Computed properties of Cs2AgCuBr3Cl3 (Fmm2)

This crystal was built from Cs2AgCuBr6 (I4/mmm) by replacing 50% of the Br by Cl in an ordered pattern.

Method
We optimised the atoms and lattice with plane-wave r2SCAN in VASP, keeping the symmetry. For comparison we relaxed it with PBEsol (VASP) and the machine-learned potential SevenNet-l3i5.

Computing times, on virtual CPUs of a shared AMD EPYC server
Method | k-points | One run
r2SCAN (VASP) | 5×5×5 | not given
PBEsol (VASP) | 5×5×5 | not given
rSCAN (Quantum ESPRESSO) | 5×5×5 | 13 min on 16 CPUs
HSE06 (Quantum ESPRESSO) | 3×3×3 | 34 min on 16 CPUs
SevenNet-l3i5 | n/a | under 1 s on 1 CPU
One run is the wall time to compute the 10-atom cell from scratch, at fixed geometry with those k-points, plus any analysis of its bands, orbitals and charges, which differs between methods.

The formation energy's elemental references include the Br2 molecule. Optical values are for the mean permittivity over polarisations, from direct transitions, broadened by 0.1 eV or more, and lack excitons, local fields and phonons. They have a k-mesh of their own (8×8×8), which can leave them a few per cent off. The onset of absorption is not the band gap. In tests on known crystals, it was typically 23% too low in PBEsol and 8% too low in r2SCAN.

Structure
data_Cs2AgCuBr3Cl3
_symmetry_space_group_name_H-M 'Fmm2'
_symmetry_Int_Tables_number 42
_cell_length_a 10.379
_cell_length_b 10.971
_cell_length_c 10.466
_cell_angle_alpha 90
_cell_angle_beta 90
_cell_angle_gamma 90
loop_
_atom_site_label
_atom_site_fract_x
_atom_site_fract_y
_atom_site_fract_z
Cu1 0 0 0.5056
Cl1 0 0.281 0.4982
Br1 0.2679 0 0.0025
Cl2 0 0 0.7171
Br2 0 0 0.2806
Ag1 0 0 0.9957
Cs1 0.25 0.25 0.2499

Stability
At 0 K, SevenNet-l3i5 finds no imaginary vibration in a supercell of 80 atoms. Its r2SCAN energy of mixing from Cs2AgCuBr6 and Cs2AgCuCl6 in the I4/mmm structure is +3 meV/atom.

Properties
Band gap (eV): r2SCAN gives 0.07, PBEsol gives 0.00
Formation energy (eV/atom): r2SCAN gives −1.289, PBEsol gives −1.129, SevenNet-l3i5 gives −1.096
Volume per atom (Å³): r2SCAN gives 29.79, PBEsol gives 28.39, SevenNet-l3i5 gives 31.89
Onset of strong absorption (10 per μm), in eV: r2SCAN gives 0.25
Reflectance at 589 nm (%): r2SCAN gives 13.1, PBEsol gives 14.2

The hybrid MN12-SX in the program VASP has no result, as it failed a test of convergence.